Tetragonal Au5Si3 from first principles

This crystal was modelled from Au5Al3 (P4/mmm) by replacing Al by Si.

Method
We optimised the atoms and lattice with plane-wave r2SCAN in our DFT code, keeping the symmetry. For comparison we relaxed it with PBEsol (VASP) and the machine-learned potential MACE-MPA-0.

Computing times, on virtual CPUs of a shared AMD EPYC server
Method | k-points | One run
r2SCAN (our DFT code) | 12×12×4 | 80 s on 1 CPU
r2SCAN (VASP) | 12×12×4 | not given
PBEsol (VASP) | 12×12×4 | not given
r2SCAN-L (VASP) | 12×12×4 | not given
r2SCAN+SOC (our DFT code) | 12×12×4 | 2.6 min on 2 CPUs
HSE06 (our DFT code) | 10×10×3 | 1.8 min on 6 CPUs
MACE-MPA-0 | n/a | under 1 s on 1 CPU
One run is the wall time to compute the 8-atom cell from scratch, at fixed geometry with those k-points, plus any analysis of its bands, orbitals and charges, which differs between methods.

A machine-learned potential finds that this structure, once disturbed, distorts and gains at least 135 meV per atom. The density of states is a broadened average over interpolated bands, and can be 20% or more from the value at the Fermi level itself.

Structure
{"space_group": "P4/mmm (No. 123)", "abc_angstrom": [3.634, 3.634, 10.376], "angles": [90, 90, 90], "sites": [["Si", "1b", 0, 0, 0.5], ["Si", "2h", 0.5, 0.5, 0.1213], ["Au", "1a", 0, 0, 0], ["Au", "2g", 0, 0, 0.2567], ["Au", "2h", 0.5, 0.5, 0.3706]]}

Properties
Property | Method and value
Formation energy (eV/atom) | r2SCAN gives 0.258, PBEsol gives 0.106, MACE-MPA-0 gives 0.183
Volume per atom (Å³) | r2SCAN gives 17.13, PBEsol gives 16.49, MACE-MPA-0 gives 17.49
Density of states at E_F (states/eV per atom) | r2SCAN gives 0.28, PBEsol gives 0.38

It has no band gap in r2SCAN. It has none in HSE06 either.

Stability
At 0 K, MACE-MPA-0 finds it unstable, with imaginary vibration at the zone centre (down to 111i cm⁻¹). In r2SCAN it is unstable against its elements.